Relaxed structures: Ti3Ni

The amount of Al in Ti3Ni was varied, by putting it in place of one Ni atom in cells of 36 and 20 atoms. In each cell the atoms and the lattice relaxed.

Ti3Ni (Imm2), relaxed in r2SCAN:
{"group": "Imm2", "cell": {"a": 2.873, "b": 8.86, "c": 4.833}, "sites": [["Ni", "2b", 0, 0.5, 0.919], ["Ti", "2a", 0, 0, 0.0026], ["Ti", "4d", 0, 0.2114, 0.5829]]}

Ti3Ni (Imm2), relaxed in PBEsol:
{"group": "Imm2", "cell": {"a": 2.849, "b": 8.767, "c": 4.787}, "sites": [["Ni", "2b", 0, 0.5, 0.0781], ["Ti", "2a", 0, 0, 0.0002], ["Ti", "4d", 0, 0.2143, 0.4171]]}

Ti3Ni (Imm2), relaxed in r2SCAN+rVV10:
{"group": "Imm2", "cell": {"a": 2.864, "b": 8.834, "c": 4.819}, "sites": [["Ni", "2b", 0, 0.5, 0.0807], ["Ti", "2a", 0, 0, 0.9982], ["Ti", "4d", 0, 0.2117, 0.4169]]}

Ti3Ni (Imm2), relaxed in HSE03:
{"group": "Imm2", "cell": {"a": 2.874, "b": 8.861, "c": 4.825}, "sites": [["Ni", "2b", 0, 0.5, 0.9155], ["Ti", "2a", 0, 0, 0.0054], ["Ti", "4d", 0, 0.2102, 0.5833]]}

Ti3Ni (Imm2), relaxed in HSE06:
{"group": "Imm2", "cell": {"a": 2.871, "b": 8.862, "c": 4.824}, "sites": [["Ni", "2b", 0, 0.5, 0.086], ["Ti", "2a", 0, 0, 0.994], ["Ti", "4d", 0, 0.2096, 0.4163]]}

Al substituting for Ni in Ti3Ni (Imm2), 11.1% Al, relaxed in r2SCAN:
{"group": "Imm2", "cell": {"a": 8.665, "b": 8.928, "c": 14.45}, "sites": [["Al", "2b", 0, 0.5, 0.0165], ["Ni", "2b", 0, 0.5, 0.3593], ["Ni", "2b", 0, 0.5, 0.6966], ["Ni", "4c", 0.162, 0, 0.1929], ["Ni", "4c", 0.171, 0, 0.8594], ["Ni", "4c", 0.1927, 0, 0.5267], ["Ti", "2a", 0, 0, 0.001], ["Ti", "2a", 0, 0, 0.3312], ["Ti", "2a", 0, 0, 0.6596], ["Ti", "4c", 0.1629, 0.5, 0.5002], ["Ti", "4c", 0.1681, 0.5, 0.8347], ["Ti", "4c", 0.1704, 0.5, 0.1719], ["Ti", "4d", 0, 0.2008, 0.4759], ["Ti", "4d", 0, 0.2078, 0.8051], ["Ti", "4d", 0, 0.2178, 0.1382], ["Ti", "8e", 0.1652, 0.2868, 0.3065], ["Ti", "8e", 0.167, 0.2906, 0.6405], ["Ti", "8e", 0.1743, 0.2706, 0.9688]]}

Al substituting for Ni in Ti3Ni (Imm2), 11.1% Al, relaxed in PBEsol:
{"group": "Imm2", "cell": {"a": 8.57, "b": 8.841, "c": 14.343}, "sites": [["Al", "2a", 0, 0, 0.3511], ["Ni", "2a", 0, 0, 0.0291], ["Ni", "2a", 0, 0, 0.6919], ["Ni", "4c", 0.1634, 0.5, 0.5254], ["Ni", "4c", 0.1731, 0.5, 0.1916], ["Ni", "4c", 0.1904, 0.5, 0.8592], ["Ti", "2b", 0, 0.5, 0.3347], ["Ti", "2b", 0, 0.5, 0.6656], ["Ti", "2b", 0, 0.5, 0.9938], ["Ti", "4c", 0.1628, 0, 0.8344], ["Ti", "4c", 0.1675, 0, 0.1691], ["Ti", "4c", 0.1705, 0, 0.507], ["Ti", "4d", 0, 0.28, 0.4716], ["Ti", "4d", 0, 0.2909, 0.1382], ["Ti", "4d", 0, 0.2961, 0.8086], ["Ti", "8e", 0.1651, 0.2172, 0.6395], ["Ti", "8e", 0.1666, 0.2128, 0.9735], ["Ti", "8e", 0.1727, 0.2321, 0.3023]]}

Al substituting for Ni in Ti3Ni (Imm2), 11.1% Al, relaxed in r2SCAN+rVV10:
{"group": "Imm2", "cell": {"a": 8.639, "b": 8.905, "c": 14.406}, "sites": [["Al", "2a", 0, 0, 0.35], ["Ni", "2a", 0, 0, 0.0296], ["Ni", "2a", 0, 0, 0.6926], ["Ni", "4c", 0.162, 0.5, 0.5259], ["Ni", "4c", 0.171, 0.5, 0.1925], ["Ni", "4c", 0.1927, 0.5, 0.8599], ["Ti", "2b", 0, 0.5, 0.3345], ["Ti", "2b", 0, 0.5, 0.6648], ["Ti", "2b", 0, 0.5, 0.9931], ["Ti", "4c", 0.1628, 0, 0.8337], ["Ti", "4c", 0.1681, 0, 0.1682], ["Ti", "4c", 0.1704, 0, 0.5056], ["Ti", "4d", 0, 0.2819, 0.4715], ["Ti", "4d", 0, 0.292, 0.1384], ["Ti", "4d", 0, 0.299, 0.8093], ["Ti", "8e", 0.1652, 0.2136, 0.6398], ["Ti", "8e", 0.1669, 0.2097, 0.9738], ["Ti", "8e", 0.1741, 0.2297, 0.3021]]}

Al substituting for Ni in Ti3Ni (Imm2), 11.1% Al, relaxed in HSE03:
{"group": "Imm2", "cell": {"a": 8.672, "b": 8.934, "c": 14.417}, "sites": [["Al", "2b", 0, 0.5, 0.0142], ["Ni", "2b", 0, 0.5, 0.3599], ["Ni", "2b", 0, 0.5, 0.6974], ["Ni", "4c", 0.1616, 0, 0.1938], ["Ni", "4c", 0.1701, 0, 0.8606], ["Ni", "4c", 0.1939, 0, 0.5271], ["Ti", "2a", 0, 0, 0.0001], ["Ti", "2a", 0, 0, 0.3302], ["Ti", "2a", 0, 0, 0.6586], ["Ti", "4c", 0.1635, 0.5, 0.4994], ["Ti", "4c", 0.1688, 0.5, 0.8334], ["Ti", "4c", 0.1694, 0.5, 0.1702], ["Ti", "4d", 0, 0.2014, 0.4761], ["Ti", "4d", 0, 0.2078, 0.8054], ["Ti", "4d", 0, 0.2165, 0.1384], ["Ti", "8e", 0.1658, 0.2888, 0.307], ["Ti", "8e", 0.1669, 0.2915, 0.641], ["Ti", "8e", 0.1764, 0.2727, 0.9691]]}

Al substituting for Ni in Ti3Ni (Imm2), 11.1% Al, relaxed in HSE06:
{"group": "Imm2", "cell": {"a": 8.685, "b": 8.932, "c": 14.386}, "sites": [["Al", "2a", 0, 0, 0.0134], ["Ni", "2a", 0, 0, 0.3602], ["Ni", "2a", 0, 0, 0.6978], ["Ni", "4c", 0.1624, 0.5, 0.1945], ["Ni", "4c", 0.1696, 0.5, 0.8612], ["Ni", "4c", 0.1935, 0.5, 0.5272], ["Ti", "2b", 0, 0.5, 0.3297], ["Ti", "2b", 0, 0.5, 0.6583], ["Ti", "2b", 0, 0.5, 0.9997], ["Ti", "4c", 0.1637, 0, 0.4994], ["Ti", "4c", 0.169, 0, 0.1699], ["Ti", "4c", 0.1691, 0, 0.8327], ["Ti", "4d", 0, 0.2844, 0.1384], ["Ti", "4d", 0, 0.2923, 0.8054], ["Ti", "4d", 0, 0.2985, 0.4759], ["Ti", "8e", 0.1659, 0.21, 0.3072], ["Ti", "8e", 0.1669, 0.2083, 0.641], ["Ti", "8e", 0.1772, 0.2264, 0.9692]]}

Al substituting for Ni in Ti3Ni (Imm2), 20% Al, relaxed in r2SCAN:
20
Lattice="-4.3739 4.4875 -2.4336 4.3739 4.4875 2.4336 5.7702 0 -4.7568" pbc="T T T"
Ni -0.074 4.487 -5.206
Ni 2.772 4.487 -5.16
Ti 1.364 2.578 -4.416
Ti 4.308 2.631 -4.423
Ti 4.308 6.344 -4.423
Ti 1.364 6.397 -4.416
Ti 1.469 4.487 -2.46
Ti -1.419 4.487 -2.384
Ti 4.433 4.487 -2.414
Ti 7.256 4.487 -2.336
Ti 2.869 1.919 -1.995
Ti 0.077 2.041 -1.975
Ti 0.077 6.934 -1.975
Ti 2.869 7.056 -1.995
Ni 0.142 4.487 -0.358
Ni 5.718 4.487 -0.331
Al 2.916 4.487 -0.198
Ti 1.366 2.458 0.455
Ti 1.366 6.517 0.455
Ti 4.392 4.487 2.405

Al substituting for Ni in Ti3Ni (Imm2), 20% Al, relaxed in PBEsol:
20
Lattice="-4.3034 4.4471 -2.4004 4.3034 4.4471 2.4004 5.7131 0 -4.7563" pbc="T T T"
Ni -0.037 4.447 -5.158
Ni 2.785 4.447 -5.123
Ti 1.384 2.525 -4.393
Ti 4.278 2.571 -4.407
Ti 4.278 6.323 -4.407
Ti 1.384 6.369 -4.393
Ti 1.428 4.447 -2.473
Ti -1.426 4.447 -2.376
Ti 4.36 4.447 -2.445
Ti 7.149 4.447 -2.373
Ti 2.852 1.928 -1.991
Ti 0.081 2.046 -1.963
Ti 0.081 6.849 -1.963
Ti 2.852 6.966 -1.991
Ni 0.119 4.447 -0.347
Ni 5.662 4.447 -0.342
Al 2.876 4.447 -0.23
Ti 1.361 2.415 0.446
Ti 1.361 6.48 0.446
Ti 4.295 4.447 2.361

Al substituting for Ni in Ti3Ni (Imm2), 20% Al, relaxed in r2SCAN+rVV10:
20
Lattice="-4.3585 4.4756 -2.4263 4.3585 4.4756 2.4263 5.7525 0 -4.7474" pbc="T T T"
Ni -0.067 4.476 -5.191
Ni 2.769 4.476 -5.144
Ti 1.364 2.568 -4.404
Ti 4.295 2.618 -4.411
Ti 4.295 6.333 -4.411
Ti 1.364 6.384 -4.404
Ti 1.46 4.476 -2.458
Ti -1.418 4.476 -2.381
Ti 4.418 4.476 -2.416
Ti 7.233 4.476 -2.334
Ti 2.862 1.915 -1.99
Ti 0.076 2.037 -1.97
Ti 0.076 6.914 -1.97
Ti 2.862 7.036 -1.99
Ni 0.131 4.476 -0.356
Ni 5.703 4.476 -0.33
Al 2.907 4.476 -0.204
Ti 1.362 2.452 0.454
Ti 1.362 6.499 0.454
Ti 4.376 4.476 2.395

Al substituting for Ni in Ti3Ni (Imm2), 20% Al, relaxed in HSE03:
20
Lattice="-4.3936 4.4908 -2.4182 4.3936 4.4908 2.4182 5.8027 0 -4.7384" pbc="T T T"
Ni -0.058 4.491 -5.2
Ni 2.792 4.491 -5.159
Ti 1.376 2.588 -4.405
Ti 4.326 2.629 -4.417
Ti 1.376 6.393 -4.405
Ti 4.326 6.352 -4.417
Ti -4.361 4.491 -2.429
Ti 1.477 4.491 -2.428
Ti 4.45 4.491 -2.392
Ti -1.416 4.491 -2.333
Ti 7.283 4.491 -2.31
Ti 2.895 1.906 -1.983
Ti 0.11 2.016 -1.973
Ti 0.11 6.965 -1.973
Ti 2.895 7.076 -1.983
Ni 0.116 4.491 -0.378
Ni 5.743 4.491 -0.344
Al 2.935 4.491 -0.16
Ti 1.342 2.494 0.44
Ti 1.342 6.488 0.44

Al substituting for Ni in Ti3Ni (Imm2), 20% Al, relaxed in HSE06:
20
Lattice="-4.3997 4.4885 -2.4101 4.3997 4.4885 2.4101 5.8185 0 -4.7365" pbc="T T T"
Ni -0.042 4.488 -5.202
Ni 2.796 4.488 -5.16
Ti 1.383 2.585 -4.4
Ti 4.334 2.631 -4.421
Ti 4.334 6.346 -4.421
Ti 1.383 6.392 -4.4
Ti -4.363 4.488 -2.414
Ti 1.472 4.488 -2.425
Ti 4.464 4.488 -2.393
Ti -1.421 4.488 -2.316
Ti 7.298 4.488 -2.306
Ti 2.908 1.895 -1.978
Ti 0.127 2.003 -1.97
Ti 0.127 6.974 -1.97
Ti 2.908 7.081 -1.978
Ni 0.103 4.488 -0.39
Ni 5.767 4.488 -0.352
Al 2.941 4.488 -0.16
Ti 1.33 2.508 0.44
Ti 1.33 6.469 0.44
